Relaxed structures: Pt3Al

In Pt3Al, one Pt atom in 24 was replaced by Mn, Ga or Sn. All runs used one cell of 32 atoms, in which the atoms and the lattice relaxed.

Mn substituting for Pt in Pt3Al (Pm-3m), 1 in 24, spin-polarized, relaxed in r2SCAN:
{"group": "P4/mmm", "cell": {"a": 7.802, "c": 7.729}, "sites": [["Al", "4j", 0.2577, 0.2577, 0], ["Al", "4k", 0.2479, 0.2479, 0.5], ["Mn", "1a", 0, 0, 0], ["Pt", "1b", 0, 0, 0.5], ["Pt", "1c", 0.5, 0.5, 0], ["Pt", "1d", 0.5, 0.5, 0.5], ["Pt", "2e", 0, 0.5, 0.5], ["Pt", "2f", 0, 0.5, 0], ["Pt", "8s", 0, 0.2473, 0.242], ["Pt", "8t", 0.2488, 0.5, 0.2521]]}

Mn substituting for Pt in Pt3Al (Pm-3m), 1 in 24, spin-polarized, relaxed in PBEsol:
{"group": "P4/mmm", "cell": {"a": 7.765, "c": 7.694}, "sites": [["Al", "4j", 0.2564, 0.2564, 0], ["Al", "4k", 0.248, 0.248, 0.5], ["Mn", "1a", 0, 0, 0], ["Pt", "1b", 0, 0, 0.5], ["Pt", "1c", 0.5, 0.5, 0], ["Pt", "1d", 0.5, 0.5, 0.5], ["Pt", "2e", 0, 0.5, 0.5], ["Pt", "2f", 0, 0.5, 0], ["Pt", "8s", 0, 0.2472, 0.2415], ["Pt", "8t", 0.2489, 0.5, 0.2519]]}

Mn substituting for Pt in Pt3Al (Pm-3m), 1 in 24, spin-polarized, relaxed in r2SCAN+rVV10:
{"group": "P4/mmm", "cell": {"a": 7.776, "c": 7.704}, "sites": [["Al", "4j", 0.2574, 0.2574, 0], ["Al", "4k", 0.248, 0.248, 0.5], ["Mn", "1a", 0, 0, 0], ["Pt", "1b", 0, 0, 0.5], ["Pt", "1c", 0.5, 0.5, 0], ["Pt", "1d", 0.5, 0.5, 0.5], ["Pt", "2e", 0, 0.5, 0.5], ["Pt", "2f", 0, 0.5, 0], ["Pt", "8s", 0, 0.2474, 0.2422], ["Pt", "8t", 0.2489, 0.5, 0.2521]]}

Ga substituting for Pt in Pt3Al (Pm-3m), 1 in 24, relaxed in r2SCAN:
{"group": "P4/mmm", "cell": {"a": 7.805, "c": 7.716}, "sites": [["Al", "4j", 0.2606, 0.2606, 0], ["Al", "4k", 0.2476, 0.2476, 0.5], ["Ga", "1a", 0, 0, 0], ["Pt", "1b", 0, 0, 0.5], ["Pt", "1c", 0.5, 0.5, 0], ["Pt", "1d", 0.5, 0.5, 0.5], ["Pt", "2e", 0, 0.5, 0.5], ["Pt", "2f", 0, 0.5, 0], ["Pt", "8s", 0, 0.2465, 0.2396], ["Pt", "8t", 0.2485, 0.5, 0.2524]]}

Ga substituting for Pt in Pt3Al (Pm-3m), 1 in 24, relaxed in PBEsol:
{"group": "P4/mmm", "cell": {"a": 7.773, "c": 7.69}, "sites": [["Al", "4j", 0.26, 0.26, 0], ["Al", "4k", 0.2478, 0.2478, 0.5], ["Ga", "1a", 0, 0, 0], ["Pt", "1b", 0, 0, 0.5], ["Pt", "1c", 0.5, 0.5, 0], ["Pt", "1d", 0.5, 0.5, 0.5], ["Pt", "2e", 0, 0.5, 0.5], ["Pt", "2f", 0, 0.5, 0], ["Pt", "8s", 0, 0.2468, 0.2405], ["Pt", "8t", 0.2487, 0.5, 0.2522]]}

Ga substituting for Pt in Pt3Al (Pm-3m), 1 in 24, relaxed in r2SCAN+rVV10:
{"group": "P4/mmm", "cell": {"a": 7.781, "c": 7.691}, "sites": [["Al", "4j", 0.2602, 0.2602, 0], ["Al", "4k", 0.2477, 0.2477, 0.5], ["Ga", "1a", 0, 0, 0], ["Pt", "1b", 0, 0, 0.5], ["Pt", "1c", 0.5, 0.5, 0], ["Pt", "1d", 0.5, 0.5, 0.5], ["Pt", "2e", 0, 0.5, 0.5], ["Pt", "2f", 0, 0.5, 0], ["Pt", "8s", 0, 0.2466, 0.2399], ["Pt", "8t", 0.2485, 0.5, 0.2523]]}

Sn substituting for Pt in Pt3Al (Pm-3m), 1 in 24, relaxed in r2SCAN:
{"group": "P4/mmm", "cell": {"a": 7.838, "c": 7.751}, "sites": [["Al", "4j", 0.2667, 0.2667, 0], ["Al", "4k", 0.2477, 0.2477, 0.5], ["Pt", "1b", 0, 0, 0.5], ["Pt", "1c", 0.5, 0.5, 0], ["Pt", "1d", 0.5, 0.5, 0.5], ["Pt", "2e", 0, 0.5, 0.5], ["Pt", "2f", 0, 0.5, 0], ["Pt", "8s", 0, 0.2497, 0.2447], ["Pt", "8t", 0.2489, 0.5, 0.253], ["Sn", "1a", 0, 0, 0]]}

Sn substituting for Pt in Pt3Al (Pm-3m), 1 in 24, relaxed in PBEsol:
{"group": "P4/mmm", "cell": {"a": 7.806, "c": 7.725}, "sites": [["Al", "4j", 0.266, 0.266, 0], ["Al", "4k", 0.248, 0.248, 0.5], ["Pt", "1b", 0, 0, 0.5], ["Pt", "1c", 0.5, 0.5, 0], ["Pt", "1d", 0.5, 0.5, 0.5], ["Pt", "2e", 0, 0.5, 0.5], ["Pt", "2f", 0, 0.5, 0], ["Pt", "8s", 0, 0.2499, 0.2454], ["Pt", "8t", 0.2491, 0.5, 0.2529], ["Sn", "1a", 0, 0, 0]]}

Sn substituting for Pt in Pt3Al (Pm-3m), 1 in 24, relaxed in r2SCAN+rVV10:
{"group": "P4/mmm", "cell": {"a": 7.813, "c": 7.727}, "sites": [["Al", "4j", 0.2663, 0.2663, 0], ["Al", "4k", 0.2478, 0.2478, 0.5], ["Pt", "1b", 0, 0, 0.5], ["Pt", "1c", 0.5, 0.5, 0], ["Pt", "1d", 0.5, 0.5, 0.5], ["Pt", "2e", 0, 0.5, 0.5], ["Pt", "2f", 0, 0.5, 0], ["Pt", "8s", 0, 0.2497, 0.2449], ["Pt", "8t", 0.249, 0.5, 0.253], ["Sn", "1a", 0, 0, 0]]}
